Crystal record: AgMnCdAlO4 (I-4)

This crystal was modelled from AgCd2AlO4 (I-42m) by replacing 50% of the Cd by Mn in an ordered pattern.

Method
Our DFT code relaxed the cell in r2SCAN, with our DFT code's soft PAW datasets, plane waves to 500 eV, Gaussian smearing of 0.1 eV. That geometry also served for PBEsol+SOC (VASP). A copy was also relaxed with PBEsol (our DFT code).

Computing times, on virtual CPUs of a shared AMD EPYC server
Method | k-points | One run
r2SCAN (our DFT code) | 10×10×10 | 3.4 min on 2 CPUs
PBEsol (our DFT code) | 10×10×10 | 2.4 min on 1 CPU
PBEsol+SOC (VASP) | 10×10×10 | not given
rSCAN (VASP) | 10×10×10 | not given
mBEEF (VASP) | 10×10×10 | not given
HSE06 (our DFT code) | 8×8×8 | 1.8 min on 12 CPUs
PBEsol+DMFT (w2dynamics) | 8×8×8 | not given
One run is the wall time to compute the 8-atom cell from scratch, at fixed geometry with those k-points, plus any analysis of its bands, orbitals and charges, which differs between methods. DMFT's k-points and times are for primitive cells, which can have fewer atoms, and one run covers its bands and all the iterations of its loop.

r2SCAN often misses the gap of magnetic compounds like this one. The formation energy's elemental references include antiferromagnetic fcc Mn. The density of states is a broadened average over interpolated bands, and can be 20% or more from the value at the Fermi level itself. Bulk AgMnCdAlO4 was computed with parallel spins. At its relaxed geometry under PBEsol, the lower of two antiparallel starts ends within 15 meV per magnetic atom, so the true order is left open.

Structure
Tetragonal, I-4 (No. 82), with a = 5.024 Å, c = 8.592 Å
O 8g (0.313, 0.285, 0.121)
Al 2b (0, 0, 1/2)
Ag 2a (0, 0, 0)
Mn 2d (1/2, 0, 1/4)
Cd 2c (0, 1/2, 1/4)

Properties
Property | r2SCAN | PBEsol | PBEsol+SOC
Formation energy (eV/atom) | −1.803 | −1.492 | n/a
Spin moment per atom (μB) | 0.62 | 0.61 | 0.62
Volume per atom (Å³) | 13.55 | 13.35 | n/a
Bulk modulus (GPa) | n/a | 121 | n/a
Density of states within 0.4 eV of E_F (states/eV per atom) | 0.29 | 0.38 | 0.35
Shear modulus (GPa) | n/a | 15 | n/a

It has no band gap in r2SCAN, and the states at the Fermi level are mainly Mn d and O p. Dynamical mean-field theory (PBEsol+DMFT in w2dynamics; U = 6.8 eV and J = 0.76 eV on Mn d; a static U of 8 eV on O p) describes the paramagnet at 600 K. Such results depend on U and J, and a gap is typically 0.6 eV off. The paramagnet is an insulator, whose states are 24% Mn d just below the gap and 0% just above. It has a gap of about 1.3 eV and unscreened d moments of up to 4.8 μB.

Stability
At 0 K, r2SCAN finds no imaginary vibration at the zone centre. Its r2SCAN energy of mixing from AgCd2AlO4 and AgMn2AlO4 in the I-42m structure is −9 meV/atom.